Computed properties of Al5Ga3P7Sb (Cm)

This crystal was derived from Ga8P7Sb (Cm; itself made from GaP by substitution) by replacing 62.5% of the Ga by Al in an ordered pattern.

Structure relaxed by PBE in the program VASP. Also run on that structure: the hybrid HSE06@PBE (GPAW) and rSCAN (GPAW). Relaxed separately: the machine-learned potential SevenNet-0.

Computing times, on virtual CPUs of a shared server
Method | k-points | One run
PBE (VASP) | 6×4×6 | not given
rSCAN (GPAW) | 6×4×6 | 23 min on 8 CPUs
HSE06@PBE (GPAW) | 4×2×4 | 14 min on 4 CPUs
SevenNet-0 | n/a | under 1 s on 1 CPU
One run is the wall time to compute the 16-atom cell from scratch, at fixed geometry with those k-points, plus any analysis of its bands, orbitals and charges, which differs between methods.

The formation energy's elemental references include orthorhombic P.

Band gap (eV): PBE gives 0.51, HSE06@PBE gives 1.14, rSCAN gives 0.75
Formation energy (eV/atom): PBE gives −0.456, SevenNet-0 gives −0.491
Volume per atom (Å³): PBE gives 21.88, SevenNet-0 gives 21.72
Bulk modulus (GPa): SevenNet-0 gives 76
Harmonic-mean hole mass (m_e): PBE gives 0.29

In PBE the gap is nearly direct; the valence edge is mainly Sb p.

At 0 K, SevenNet-0 finds no imaginary vibration in a supercell of 64 atoms. Its PBE energy of mixing from Ga8P7Sb and Al8P7Sb in the Cm structure is +5 meV/atom.

Monoclinic, Cm (No. 8), with a = 26.864 Å, b = 3.947 Å, c = 6.828 Å, β = 104.7°
P 2a (0.2790, 0, 0.950), 2a (0.9063, 0, 0.238), 2a (0.7779, 0, 0.441), 2a (0.5332, 0, 0.207), 2a (0.1572, 0, 0.489), 2a (0.0348, 0, 0.698), 2a (0.6554, 0, 0.990)
Ga 2a (0.3718, 0, 0.055), 2a (0.2498, 0, 0.584), 2a (0.1265, 0, 0.790)
Al 2a (0.0001, 0, 0.335), 2a (0.8690, 0, 0.512), 2a (0.5094, 0, 0.845), 2a (0.6260, 0, 0.296), 2a (0.7474, 0, 0.080)
Sb 2a (0.4083, 0, 0.740)